Relaxed structures: Ca2Ge

Biaxial strain was applied to Ca2Ge in the (001) plane. Positive strain is tensile. The atoms and the rest of the lattice relaxed, so that the only stress is the imposed one.

Ca2Ge (Pnma), -0.5% biaxial strain in the (001) plane, relaxed in r2SCAN (VASP):
{"group": "Pnma", "cell": {"a": 7.619, "b": 4.816, "c": 9.054}, "sites": [["Ca", "4c", 0.019, 0.25, 0.1773], ["Ca", "4c", 0.1537, 0.25, 0.5752], ["Ge", "4c", 0.2473, 0.75, 0.3955]]}

Ca2Ge (Pnma), -0.5% biaxial strain in the (001) plane, relaxed in PBEsol (VASP):
{"group": "Pnma", "cell": {"a": 7.471, "b": 4.789, "c": 8.994}, "sites": [["Ca", "4c", 0.0192, 0.25, 0.1806], ["Ca", "4c", 0.1571, 0.25, 0.5744], ["Ge", "4c", 0.249, 0.75, 0.3951]]}

Ca2Ge (Pnma), -1% biaxial strain in the (001) plane, relaxed in r2SCAN (VASP):
{"group": "Pnma", "cell": {"a": 7.581, "b": 4.792, "c": 9.085}, "sites": [["Ca", "4c", 0.0191, 0.25, 0.1777], ["Ca", "4c", 0.1543, 0.25, 0.5747], ["Ge", "4c", 0.248, 0.75, 0.3946]]}

Ca2Ge (Pnma), -1% biaxial strain in the (001) plane, relaxed in PBEsol (VASP):
{"group": "Pnma", "cell": {"a": 7.434, "b": 4.765, "c": 9.026}, "sites": [["Ca", "4c", 0.0194, 0.25, 0.181], ["Ca", "4c", 0.1577, 0.25, 0.574], ["Ge", "4c", 0.2499, 0.75, 0.3941]]}

Ca2Ge (Pnma), -1.5% biaxial strain in the (001) plane, relaxed in r2SCAN (VASP):
{"group": "Pnma", "cell": {"a": 7.543, "b": 4.767, "c": 9.118}, "sites": [["Ca", "4c", 0.0194, 0.25, 0.178], ["Ca", "4c", 0.1549, 0.25, 0.5742], ["Ge", "4c", 0.2487, 0.75, 0.3934]]}

Ca2Ge (Pnma), -1.5% biaxial strain in the (001) plane, relaxed in PBEsol (VASP):
{"group": "Pnma", "cell": {"a": 7.396, "b": 4.741, "c": 9.06}, "sites": [["Ca", "4c", 0.0198, 0.25, 0.1814], ["Ca", "4c", 0.1583, 0.25, 0.5734], ["Ge", "4c", 0.2493, 0.25, 0.8929]]}

Ca2Ge (Pnma), -1.5% biaxial strain in the (001) plane, other dimensions held, relaxed in r2SCAN (VASP):
{"group": "Pnma", "cell": {"a": 7.543, "b": 4.767, "c": 9.022}, "sites": [["Ca", "4c", 0.0194, 0.25, 0.1789], ["Ca", "4c", 0.1551, 0.25, 0.5748], ["Ge", "4c", 0.2479, 0.75, 0.3946]]}

Ca2Ge (Pnma), -1.5% biaxial strain in the (001) plane, other dimensions held, relaxed in PBEsol (VASP):
{"group": "Pnma", "cell": {"a": 7.396, "b": 4.741, "c": 8.96}, "sites": [["Ca", "4c", 0.0197, 0.25, 0.1823], ["Ca", "4c", 0.1587, 0.25, 0.5741], ["Ge", "4c", 0.2495, 0.75, 0.3942]]}
